Relaxed structures from a DFT study of InGaZnO4 (R3m) with Sb on 6.25% of the Ga sites (7.7×10²⁰ cm⁻³); crystal with Ga and Zn in separate layers, periodic array of neutral dopants, at the undoped r2SCAN lattice

They can include metastable forms, forms that only their symmetry keeps from distorting, and reference structures, such as a clean host or a free molecule. Many lattices were held, and may come from another functional.

A doped cell (15 Ga, 16 In, 64 O, 1 Sb and 16 Zn atoms), relaxed in r2SCAN on the undoped crystal's lattice:
112
Lattice="-6.6213 3.8228 8.5883 6.6213 3.8228 8.5883 0 7.6456 -8.5883" pbc="T T T"
O 0.163 7.74 -6.094
O 0.007 3.832 -4.1
O 1.651 6.68 -4.1
O -3.299 9.558 -4.1
O -0.011 9.558 -4.1
O 3.313 9.558 -4.114
O -1.655 6.69 -3.982
In 0.019 7.657 -2.969
O 0.018 5.724 -1.955
O -1.655 8.622 -1.955
O 1.675 8.613 -1.981
Zn -3.314 5.732 0.007
Zn 0.003 5.732 0.007
Zn -1.655 8.605 0.007
Zn 1.653 8.6 -0.014
O 4.966 10.513 0.326
O 0.002 1.932 0.544
O 3.294 7.633 0.544
O -4.947 10.504 0.544
O 1.636 10.504 0.544
O -1.655 4.778 0.552
O 1.658 4.777 0.554
O -3.311 7.646 0.552
O 0 7.646 0.552
O -1.655 10.516 0.554
Ga 0.025 1.974 2.528
O -1.655 2.882 2.507
O 1.674 2.891 2.518
Ga -1.655 4.788 2.525
Ga 1.648 4.783 2.523
O -3.307 5.736 2.495
O -0.003 5.736 2.495
O 3.3 5.707 2.518
Ga -3.302 7.641 2.525
Ga -0.008 7.641 2.525
Ga 3.269 7.593 2.528
O 4.966 8.413 2.494
O -4.953 8.594 2.507
O -1.655 8.597 2.495
O 1.642 8.594 2.507
Ga -4.899 10.503 2.528
Ga -1.655 10.505 2.523
Ga 1.589 10.503 2.528
Sb 4.966 10.513 2.48
O -3.281 11.473 2.518
O -0.029 11.473 2.518
O 3.147 11.563 2.494
O -4.946 4.79 4.473
O -1.655 4.786 4.476
O 1.635 4.79 4.473
O 4.966 4.776 4.474
O -3.304 7.642 4.476
O -0.007 7.642 4.476
O 3.304 7.655 4.488
O -1.655 10.49 4.473
O 1.66 10.502 4.488
O -0.002 13.381 4.474
In 1.649 2.872 5.528
In 3.303 5.737 5.528
In -3.309 11.461 5.528
In -0.001 11.461 5.528
In -1.655 2.875 5.556
In -3.306 5.737 5.554
In -0.005 5.737 5.554
In -4.959 8.597 5.556
In -1.655 8.596 5.554
In 1.649 8.597 5.556
In 4.966 8.579 5.619
In 3.291 11.479 5.619
O -3.311 3.829 6.606
O 0.001 3.829 6.606
O 3.29 3.835 6.574
O -4.961 6.686 6.606
O -1.655 6.69 6.618
O 1.651 6.686 6.606
O 4.966 6.667 6.607
O 3.292 9.547 6.633
O -3.305 9.555 6.606
O -0.006 9.555 6.606
O -1.655 12.4 6.574
O 1.635 12.436 6.607
Zn -6.556 3.861 8.525
Zn 3.245 3.861 8.525
Zn -1.655 12.349 8.525
Zn -3.299 3.826 8.567
Zn -0.011 3.826 8.567
Zn -4.957 6.698 8.567
Zn -1.655 6.69 8.586
Zn 1.647 6.698 8.567
Zn 4.966 6.693 8.574
Zn -3.313 9.546 8.567
Zn 0.003 9.546 8.567
Zn 1.658 12.423 8.574
O -3.314 5.732 9.146
O 0.003 5.732 9.146
O 3.309 5.755 9.132
O -1.655 8.605 9.146
O 1.653 8.6 9.142
O 0.017 11.456 9.132
Ga -3.306 5.737 11.114
Ga -0.005 5.737 11.114
Ga 3.286 5.797 11.116
O -1.655 6.69 11.087
O 1.637 6.713 11.107
Ga -1.655 8.596 11.114
Ga 1.662 8.605 11.112
O 0.011 9.529 11.107
Ga 0.042 11.416 11.116
In 1.661 6.695 14.116
In 0.007 9.56 14.116
In -1.655 6.69 14.153
O 0.021 7.658 15.162
